Relaxed structures: AuOCl

In AuOCl, one O atom in 12 was replaced by H or P. All runs used one cell of 36 atoms, in which the atoms and the lattice relaxed.

H substituting for O in AuOCl (R-3), 1 in 12, spin-polarized, relaxed in HSE06:
36
Lattice="0.0109 7.7706 4.4552 6.8688 3.8592 -4.3871 -6.9327 3.8829 -4.4664" pbc="T T T"
Au 2.259 5.294 -5.714
Au 0.792 10.951 -5.481
Au -3.269 6.876 -5.345
O -1.01 3.825 -3.676
O 4.145 8.839 -3.691
Cl 0.331 9.809 -3.606
O -3.075 10.791 -3.594
Cl 1.562 5.601 -3.522
Cl -2.009 6.957 -3.496
Au 3.631 10.759 -3.369
Au -4.488 9.418 -3.217
Cl -0.477 13.35 -3.177
Au 0.824 3.388 -2.992
Cl -4.906 4.631 -3.001
Cl 5.1 5.265 -2.915
O -5.831 7.97 -2.941
O 2.715 2.86 -2.655
O -2.983 2.923 -1.53
O 5.827 7.639 -1.383
Cl 4.744 10.879 -1.42
Cl -5.171 10.307 -1.283
H 0.857 11.975 -1.276
O -2.818 12.76 -1.334
Au -3.612 4.756 -1.177
Au -0.764 12.326 -1.188
Au 4.468 6.241 -0.998
Cl -1.725 9.256 -0.916
Cl -0.273 5.65 -0.781
O -4.148 6.664 -0.801
Cl 2.072 8.738 -0.651
O 3.068 4.876 -0.58
Au -2.387 10.152 1.037
Au -0.8 4.588 1.115
O -3.844 8.783 1.258
Au 3.234 8.756 1.282
Cl 0.167 9.247 2.41

H substituting for O in AuOCl (R-3), 1 in 12, spin-polarized, relaxed in PBEsol:
36
Lattice="-0.0058 7.7102 4.4145 6.813 3.8141 -4.3463 -6.8777 3.8579 -4.409" pbc="T T T"
Au 2.21 5.246 -5.628
Au 0.777 10.866 -5.384
Au -3.245 6.817 -5.274
O -1.014 3.846 -3.603
O 4.056 8.731 -3.603
Cl 0.347 9.779 -3.459
O -3.004 10.665 -3.513
Cl 1.539 5.585 -3.441
Cl -2.041 6.917 -3.382
Au 3.576 10.674 -3.293
Au -4.467 9.322 -3.159
Cl -0.5 13.265 -3.17
Au 0.834 3.355 -2.963
Cl -4.863 4.593 -3.007
Cl 5.051 5.263 -2.959
O -5.796 7.854 -2.927
O 2.752 2.85 -2.685
O -2.951 2.88 -1.474
O 5.756 7.622 -1.326
Cl 4.681 10.824 -1.332
H 0.9 11.82 -1.26
O -2.821 12.621 -1.283
Au -3.592 4.72 -1.158
Cl -5.16 10.193 -1.212
Au -0.749 12.231 -1.169
Au 4.422 6.187 -1.006
Cl -1.729 9.228 -0.944
Cl -0.33 5.578 -0.833
O -4.094 6.648 -0.798
Cl 2.092 8.611 -0.712
O 2.989 4.833 -0.614
Au -2.389 10.088 1.034
Au -0.82 4.549 1.1
O -3.882 8.738 1.247
Au 3.219 8.656 1.246
Cl 0.177 9.088 2.294

H substituting for O in AuOCl (R-3), 1 in 12, spin-polarized, relaxed in r2SCAN:
36
Lattice="-0.0072 7.7386 4.4333 6.8571 3.8318 -4.3734 -6.9136 3.8724 -4.426" pbc="T T T"
Au 2.247 5.271 -5.66
Au 0.791 10.9 -5.426
Au -3.266 6.838 -5.307
O -1.019 3.855 -3.622
O 4.097 8.763 -3.631
O -3.031 10.718 -3.55
Cl 1.558 5.635 -3.469
Cl 0.345 9.778 -3.517
Cl -2.042 6.932 -3.416
Au 3.605 10.708 -3.317
Au -4.483 9.359 -3.184
Cl -0.502 13.313 -3.185
Au 0.836 3.387 -2.969
Cl -4.886 4.613 -3.016
Cl 5.089 5.25 -2.969
O -5.82 7.892 -2.938
O 2.755 2.866 -2.697
O -2.953 2.898 -1.482
O 5.798 7.629 -1.356
Cl 4.713 10.838 -1.346
H 0.89 11.919 -1.265
O -2.839 12.668 -1.305
Au -3.605 4.738 -1.161
Cl -5.171 10.238 -1.23
Au -0.761 12.277 -1.178
Au 4.448 6.203 -1.023
Cl -1.732 9.231 -0.929
Cl -0.317 5.63 -0.812
O -4.12 6.667 -0.797
Cl 2.068 8.66 -0.713
O 3.012 4.847 -0.621
Au -2.4 10.121 1.041
Au -0.817 4.564 1.105
Au 3.227 8.698 1.24
O -3.889 8.76 1.261
Cl 0.181 9.175 2.383

P substituting for O in AuOCl (R-3), 1 in 12, spin-polarized, relaxed in HSE06:
36
Lattice="-0.0682 7.923 4.2872 7.057 4.0015 -4.4686 -6.9928 4.0426 -4.3279" pbc="T T T"
Au 2.649 5.635 -5.637
Au 0.883 11.279 -5.556
Au -3.361 7.099 -5.384
O 4.314 9.146 -3.814
Cl 1.795 6.5 -3.733
Cl 0.401 10.15 -3.676
O -3.158 11.075 -3.664
O -1.1 3.879 -3.614
Cl -2.066 7.166 -3.558
Au 3.815 11.057 -3.469
Au -4.55 9.677 -3.254
Cl -0.514 13.685 -3.161
Au 0.773 3.239 -3.141
Cl -4.955 4.831 -3.01
Cl 5.246 5.255 -2.998
O 2.697 2.833 -2.862
O -5.907 8.224 -2.897
O 5.952 7.736 -1.59
Cl 5.019 11.172 -1.585
O -2.999 3.131 -1.532
O -3.034 13.115 -1.479
Cl -5.269 10.657 -1.375
Au -3.663 4.958 -1.195
Au 4.556 6.326 -1.164
Au -1.019 12.625 -1.244
Cl 0.201 2.259 -1.125
Cl 2.14 8.841 -1.019
P 1.088 11.926 -0.958
Cl -1.736 9.363 -0.946
O 3.127 4.971 -0.752
Cl -0.268 5.886 -0.769
O -4.23 6.849 -0.791
Au -2.461 10.346 0.94
Au -0.825 4.692 1.044
Au 3.169 8.887 0.988
O -3.84 8.934 1.281

P substituting for O in AuOCl (R-3), 1 in 12, spin-polarized, relaxed in PBEsol:
36
Lattice="-0.1258 7.8533 4.2529 7.0179 3.9138 -4.4311 -6.9649 4.0296 -4.2408" pbc="T T T"
Au 2.591 5.492 -5.572
Au 0.868 11.165 -5.418
Au -3.388 7.055 -5.279
Cl 1.746 6.356 -3.655
O 4.243 8.972 -3.722
O -1.115 3.891 -3.54
O -3.136 10.965 -3.546
Cl -2.124 7.136 -3.424
Cl 0.45 10.158 -3.435
Au 3.77 10.905 -3.396
Au -4.561 9.577 -3.156
Cl -0.649 13.566 -3.166
Au 0.76 3.182 -3.12
Cl -4.95 4.791 -2.992
Cl 5.212 5.235 -3.024
O 2.708 2.818 -2.888
O -5.895 8.095 -2.85
O -2.967 3.076 -1.463
O 5.9 7.691 -1.514
Cl 4.955 11.049 -1.494
O -3.138 12.985 -1.382
Au -3.661 4.9 -1.166
Au 4.512 6.263 -1.159
Cl -5.27 10.518 -1.244
Au -1.108 12.513 -1.226
Cl 2.135 8.72 -1.08
Cl 0.236 2.28 -1.039
Cl -1.779 9.298 -0.956
P 0.972 11.683 -1.029
O 3.033 4.934 -0.783
Cl -0.321 5.809 -0.811
O -4.195 6.816 -0.779
Au -2.514 10.262 0.946
Au -0.845 4.635 1.035
Au 3.109 8.782 0.959
O -3.912 8.853 1.257

P substituting for O in AuOCl (R-3), 1 in 12, spin-polarized, relaxed in r2SCAN:
36
Lattice="-0.0766 7.8974 4.2773 7.0294 3.9762 -4.4497 -6.9727 4.0316 -4.308" pbc="T T T"
Au 2.627 5.595 -5.584
Au 0.878 11.242 -5.507
Au -3.37 7.076 -5.349
O 4.265 9.075 -3.762
Cl 1.818 6.506 -3.662
O -1.115 3.903 -3.585
Cl 0.41 10.131 -3.592
O -3.112 11.018 -3.613
Cl -2.087 7.152 -3.497
Au 3.785 11.01 -3.428
Au -4.539 9.625 -3.22
Cl -0.56 13.648 -3.192
Au 0.772 3.226 -3.138
Cl -4.931 4.813 -3.029
Cl 5.225 5.262 -3.037
O 2.717 2.843 -2.886
O -5.881 8.145 -2.908
O -2.953 3.111 -1.49
O 5.916 7.747 -1.548
Cl 4.974 11.128 -1.516
O -3.067 13.044 -1.439
Cl -5.257 10.58 -1.308
Au -1.035 12.58 -1.253
Au -3.644 4.941 -1.192
Au 4.532 6.309 -1.171
Cl 0.223 2.251 -1.092
Cl 2.152 8.774 -1.058
Cl -1.757 9.339 -0.971
P 1.065 11.843 -0.983
O 3.068 4.961 -0.776
Cl -0.289 5.843 -0.82
O -4.191 6.858 -0.804
Au -2.474 10.32 0.938
Au -0.83 4.664 1.029
Au 3.159 8.842 0.975
O -3.88 8.912 1.271
